Relaxed structures: In3AlP2As2

In In3AlP2As2, every P atom was replaced by N or Sb. Each began in the structure of In3AlP2As2, and the atoms and the lattice relaxed within its symmetry.

In3AlP2As2 (C2), relaxed in vdW-DF3-opt1 (Quantum ESPRESSO):
{"group": "C2", "cell": {"a": 13.114, "b": 5.882, "c": 5.881, "beta": 116.45}, "sites": [["Al", "2a", 0, 0.0108, 0], ["As", "4c", 0.1198, 0.7628, 0.3572], ["In", "2b", 0, 0.4901, 0.5], ["In", "4c", 0.25, 0.9989, 0.7593], ["P", "4c", 0.1198, 0.2378, 0.8824]]}

In3AlP2As2 (C2), relaxed in r2SCAN+SOC (our DFT code):
{"group": "C2", "cell": {"a": 13.135, "b": 5.895, "c": 5.894, "beta": 116.43}, "sites": [["Al", "2a", 0, 0.0118, 0], ["As", "4c", 0.1196, 0.7636, 0.3563], ["In", "2b", 0, 0.4893, 0.5], ["In", "4c", 0.25, 0.9987, 0.7602], ["P", "4c", 0.1196, 0.2371, 0.8828]]}

In3AlP2As2 (C2), relaxed in HSE06 (our DFT code):
{"group": "C2", "cell": {"a": 13.134, "b": 5.895, "c": 5.893, "beta": 116.42}, "sites": [["Al", "2a", 0, 0.0121, 0], ["As", "4c", 0.1197, 0.7633, 0.3567], ["In", "2b", 0, 0.489, 0.5], ["In", "4c", 0.25, 0.9987, 0.7603], ["P", "4c", 0.1197, 0.2374, 0.8826]]}

In3AlP2As2 (C2), relaxed in HSEsol+SOC (our DFT code):
{"group": "C2", "cell": {"a": 13.023, "b": 5.844, "c": 5.842, "beta": 116.44}, "sites": [["Al", "2a", 0, 0.0118, 0], ["As", "4c", 0.1198, 0.7627, 0.3574], ["In", "2b", 0, 0.4893, 0.5], ["In", "4c", 0.25, 0.9987, 0.7602], ["P", "4c", 0.1199, 0.238, 0.8822]]}

In3AlN2As2 (C2), relaxed in HSE06 (our DFT code):
{"group": "C2", "cell": {"a": 11.579, "b": 5.506, "c": 5.371, "beta": 115.31}, "sites": [["Al", "2a", 0, 0.0789, 0], ["As", "4c", 0.1182, 0.7688, 0.3507], ["In", "2b", 0, 0.4323, 0.5], ["In", "4c", 0.2478, 0.9892, 0.8143], ["N", "4c", 0.1147, 0.2364, 0.8864]]}

In3AlN2As2 (C2), relaxed in HSEsol+SOC (our DFT code):
{"group": "C2", "cell": {"a": 11.494, "b": 5.46, "c": 5.329, "beta": 115.39}, "sites": [["Al", "2a", 0, 0.0791, 0], ["As", "4c", 0.1183, 0.7681, 0.3512], ["In", "2b", 0, 0.4322, 0.5], ["In", "4c", 0.2477, 0.9894, 0.8147], ["N", "4c", 0.115, 0.237, 0.886]]}

In3AlSb2As2 (C2), relaxed in vdW-DF3-opt1 (Quantum ESPRESSO):
{"group": "C2", "cell": {"a": 13.79, "b": 6.213, "c": 6.203, "beta": 116.36}, "sites": [["Al", "2a", 0, 0.0265, 0], ["As", "4c", 0.1203, 0.2393, 0.8813], ["In", "2b", 0, 0.4772, 0.5], ["In", "4c", 0.2499, 0.9974, 0.7724], ["Sb", "4c", 0.1205, 0.7614, 0.3591]]}

In3AlSb2As2 (C2), relaxed in r2SCAN+SOC (our DFT code):
{"group": "C2", "cell": {"a": 13.837, "b": 6.233, "c": 6.225, "beta": 116.31}, "sites": [["Al", "2a", 0, 0.0259, 0], ["As", "4c", 0.12, 0.2388, 0.8818], ["In", "2b", 0, 0.4772, 0.5], ["In", "4c", 0.2499, 0.9975, 0.7722], ["Sb", "4c", 0.1203, 0.7622, 0.3585]]}

In3AlSb2As2 (C2), relaxed in HSEsol+SOC (our DFT code):
{"group": "C2", "cell": {"a": 13.7, "b": 6.17, "c": 6.163, "beta": 116.34}, "sites": [["Al", "2a", 0, 0.0254, 0], ["As", "4c", 0.1204, 0.2396, 0.8813], ["In", "2b", 0, 0.4773, 0.5], ["In", "4c", 0.2499, 0.9977, 0.772], ["Sb", "4c", 0.1206, 0.7613, 0.3595]]}
